Computed properties of LiZn2InSe4 (I-42m)

This crystal was modelled from CuZn2InSe4 (I-42m) by replacing Cu by Li.

Quantum ESPRESSO relaxed the cell in PBE, with GBRV 1.5 ultrasoft PBE pseudopotentials, cutoffs of 50 Ry for the orbitals and 400 Ry for the density, and Gaussian smearing of 0.02 eV. That geometry also served for r2SCAN+D3(BJ) (VASP). A copy was also relaxed with the machine-learned potential PET-OMAD-S.

Computing times, on virtual CPUs of a shared server
Method | k-points | One run
PBE (Quantum ESPRESSO) | 6×6×6 | 3.7 min on 8 CPUs
r2SCAN+D3(BJ) (VASP) | 6×6×6 | not given
PET-OMAD-S | n/a | under 1 s on 1 CPU
One run is the wall time to compute the 8-atom cell from scratch, at fixed geometry with those k-points, plus any analysis of its bands, orbitals and charges, which differs between methods.

data_LiZn2InSe4
_symmetry_space_group_name_H-M 'I-42m'
_symmetry_Int_Tables_number 121
_cell_length_a 5.837
_cell_length_b 5.837
_cell_length_c 11.761
_cell_angle_alpha 90
_cell_angle_beta 90
_cell_angle_gamma 90
loop_
_atom_site_label
_atom_site_fract_x
_atom_site_fract_y
_atom_site_fract_z
Li1 0 0 0
Zn1 0 0.5 0.25
Se1 0.2424 0.2424 0.1308
In1 0 0 0.5

Li has 4 Se at 2.52 Å; Zn has 4 Se at 2.50 Å; In has 4 Se at 2.62 Å.

At 0 K, PET-OMAD-S finds no imaginary vibration in a supercell of 64 atoms.

Method | Band gap (eV) | Formation energy (eV/atom) | Volume per atom (Å³) | Bulk modulus (GPa)
PBE | 1.36 | −0.787 | 25.05 | n/a
PET-OMAD-S | n/a | −0.750 | 23.87 | 46
r2SCAN+D3(BJ) | 1.85 | n/a | n/a | n/a

In PBE the gap is direct; the valence edge is mainly Se p.